Computed properties of WCu3Al2 (P4/mmm)

WCu3Al2 was built from WIr3Al2 (P4/mmm) by replacing Ir by Cu.

Our DFT code relaxed the cell in PBEsol, with our DFT code's soft PAW datasets, plane waves to 420 eV, Gaussian smearing of 0.1 eV. A copy was also relaxed with the hybrid HSE06 (our DFT code).

Computing times, on virtual CPUs of a shared AMD EPYC server
Method | k-points | One run
PBEsol (our DFT code) | 14×14×4 | 30 s on 1 CPU
r2SCAN (our DFT code) | 14×14×4 | 41 s on 1 CPU
HSE06 (our DFT code) | 11×11×3 | 39 s on 4 CPUs
HISS (our DFT code) | 11×11×3 | 32 s on 4 CPUs
One run is the wall time to compute the 6-atom cell from scratch, at fixed geometry with those k-points, plus any analysis of its bands, orbitals and charges, which differs between methods.

The plasma energy is the unscreened one, from the bands' slopes on the Fermi surface, which was sampled on a fine grid of its own, and not on the k-mesh. It is not the plasmon's energy, which is shifted by transitions between bands. Among metals that have been measured, Drude fits to optical data mostly come within 10% of such values for simple and noble metals. They are up to about 40% lower for transition metals and their compounds, and lower still for strongly correlated ones. The mean over directions is a root mean square. Spin-orbit coupling can matter with W: in tests on metals with 5d elements, it lowered the plasma energy by 5% typically and 17% at most. The product ρλ of resistivity and mean free path follows from the Fermi surface alone, which was sampled on a fine grid of its own, and not on the k-mesh. It assumes one mean free path λ for all electrons, and gives neither ρ nor λ by itself. The smaller it is, the less resistivity a thin film's or wire's surfaces add. As a guide to real films it is rough: among metals that have been measured, fits to resistivity against thickness match it for some, and are larger for most, at times tenfold. The mean over directions is a harmonic one, and can be far from the value in any one direction: here the values in the basal plane and along c differ by a factor of up to 1.9. Spin-orbit coupling can matter with W: in tests on W and Pt, it raised ρλ by 10 to 25%. HSE06 tends to make a metal's bands too wide and its moments too large, so a GGA is often nearer to measurement.

Tetragonal, P4/mmm (No. 123), with a = 2.776 Å, c = 10.059 Å
Al 2g (0, 0, 0.3382)
W 1a (0, 0, 0)
Cu 1d (1/2, 1/2, 1/2), 2h (1/2, 1/2, 0.1830)

Property | Method and value
Formation energy (eV/atom) | PBEsol gives −0.029, HSE06 gives 0.019
Volume per atom (Å³) | PBEsol gives 12.92, HSE06 gives 13.17
Drude plasma energy (mean over directions), in eV | PBEsol gives 4.63
Resistivity times mean free path, ρλ (mean over directions), in 10⁻¹⁶ Ω m² | PBEsol gives 19.7

It has no band gap in PBEsol. It has none in HSE06 or HISS either.

At 0 K, PBEsol in the program VASP finds no imaginary vibration at the zone centre.